Relaxed structures: LiAsSe2

In LiAsSe2, a fraction x of the As atoms was replaced by P. Every composition used one cell of 16 atoms with 4 of these sites, and the atoms and the lattice relaxed.

Li4As3PSe8 (Cm), relaxed in r2SCAN (VASP):
{"group": "Cm", "cell": {"a": 13.262, "b": 7.937, "c": 7.889, "beta": 121.01}, "sites": [["As", "2a", 0.2049, 0, 0.4202], ["As", "2a", 0.2056, 0.5, 0.9183], ["As", "2a", 0.2934, 0.5, 0.5783], ["Li", "4b", 0.0017, 0.2456, 0.5054], ["Li", "4b", 0.4971, 0.2493, 0.9956], ["P", "2a", 0.2979, 0, 0.0948], ["Se", "2a", 0.0012, 0, 0.2529], ["Se", "2a", 0.0015, 0.5, 0.7548], ["Se", "2a", 0.4918, 0, 0.2431], ["Se", "2a", 0.4985, 0.5, 0.7474], ["Se", "4b", 0.2505, 0.2687, 0.7481], ["Se", "4b", 0.2533, 0.2246, 0.246]]}

Li2AsPSe4 (Cm), relaxed in PBEsol (VASP):
{"group": "Cm", "cell": {"a": 7.712, "b": 7.48, "c": 5.558, "beta": 91.02}, "sites": [["As", "2a", 0.2448, 0.5, 0.4237], ["Li", "4b", 0.4976, 0.2502, 0.0005], ["P", "2a", 0.2204, 0, 0.5797], ["Se", "2a", 0.2481, 0.5, 0.0039], ["Se", "2a", 0.2496, 0, 0.9806], ["Se", "4b", 0.021, 0.2402, 0.5056]]}

Li2AsPSe4 (Cm), relaxed in r2SCAN (VASP):
{"group": "Cm", "cell": {"a": 8.013, "b": 7.471, "c": 5.742, "beta": 90.48}, "sites": [["As", "2a", 0.2348, 0.5, 0.4297], ["Li", "4b", 0.4965, 0.2507, 0.9977], ["P", "2a", 0.2197, 0, 0.5769], ["Se", "2a", 0.2455, 0.5, 0.0272], ["Se", "2a", 0.247, 0, 0.9617], ["Se", "4b", 0.0301, 0.2387, 0.5046]]}

Li4AsP3Se8 (Cm), relaxed in r2SCAN (VASP):
{"group": "Cm", "cell": {"a": 13.074, "b": 7.917, "c": 7.898, "beta": 120.77}, "sites": [["As", "2a", 0.2931, 0, 0.0783], ["Li", "4b", 0.0023, 0.2547, 0.004], ["Li", "4b", 0.4977, 0.251, 0.4939], ["P", "2a", 0.2037, 0.5, 0.9086], ["P", "2a", 0.2043, 0, 0.4083], ["P", "2a", 0.2975, 0.5, 0.5945], ["Se", "2a", 0.0072, 0.5, 0.7568], ["Se", "2a", 0.0072, 0, 0.2582], ["Se", "2a", 0.493, 0.5, 0.7418], ["Se", "2a", 0.5, 0, 0.246], ["Se", "4b", 0.2475, 0.2241, 0.2546], ["Se", "4b", 0.2495, 0.2812, 0.7512]]}

LiPSe2 (C2/m), relaxed in PBEsol (VASP):
{"group": "C2/m", "cell": {"a": 7.587, "b": 7.633, "c": 5.459, "beta": 94.86}, "sites": [["Li", "4g", 0, 0.2511, 0], ["P", "4i", 0.2108, 0, 0.5891], ["Se", "4h", 0, 0.2333, 0.5], ["Se", "4i", 0.2477, 0.5, 0.0019]]}

LiPSe2 (C2/m), relaxed in r2SCAN (VASP):
{"group": "C2/m", "cell": {"a": 7.918, "b": 7.891, "c": 5.619, "beta": 96.57}, "sites": [["Li", "4g", 0, 0.2537, 0], ["P", "4i", 0.2041, 0, 0.5916], ["Se", "4h", 0, 0.2187, 0.5], ["Se", "4i", 0.2486, 0.5, 0.0131]]}
